Relaxed structures: Cr2CoAl

Films of Cr2CoAl with (110) faces were cut to different thicknesses. Each has the bulk's composition, and bare surfaces. The in-plane lattice was held at the bulk's, and all atoms relaxed.

The (110) surface of Cr2CoAl (F-43m), 4.0 Å film, relaxed in PBE (Quantum ESPRESSO) (doubtful):
8
Lattice="5.7287 0 0 0 4.0508 0 0 0 15.0248" pbc="T T F"
Al 1.31 0 6.197
Cr 2.869 2.025 6.52
Co 5.647 2.025 6.643
Cr 4.496 0 6.939
Cr 1.632 2.025 8.085
Co 2.783 0 8.382
Cr 0.005 0 8.504
Al 4.174 2.025 8.828

The (110) surface of Cr2CoAl (F-43m), 6.1 Å film, relaxed in PBE (Quantum ESPRESSO) (doubtful):
12
Lattice="5.7287 0 0 0 4.0508 0 0 0 17.0496" pbc="T T F"
Al 1.364 0 6.245
Cr 2.904 2.025 6.466
Co 0.02 2.025 6.621
Cr 4.292 0 6.686
Cr 0.099 0 8.525
Co 2.839 0 8.525
Cr 1.412 2.025 8.525
Al 4.268 2.025 8.525
Cr 4.292 0 10.364
Co 0.02 2.025 10.429
Cr 2.904 2.025 10.584
Al 1.364 0 10.805

The (110) surface of Cr2CoAl (F-43m), 8.1 Å film, relaxed in PBE (Quantum ESPRESSO) (doubtful):
16
Lattice="5.7287 0 0 0 4.0508 0 0 0 19.0743" pbc="T T F"
Al 1.337 0 6.221
Cr 2.781 2.025 6.571
Co 5.69 2.025 6.597
Cr 4.434 0 6.722
Cr 1.51 2.025 8.39
Cr 0.013 0 8.468
Co 2.861 0 8.492
Al 4.289 2.025 8.58
Al 1.425 0 10.495
Cr 2.877 2.025 10.607
Co 5.725 2.025 10.582
Cr 4.374 0 10.684
Cr 1.569 2.025 12.352
Co 2.826 0 12.477
Cr 5.645 0 12.503
Al 4.202 2.025 12.853
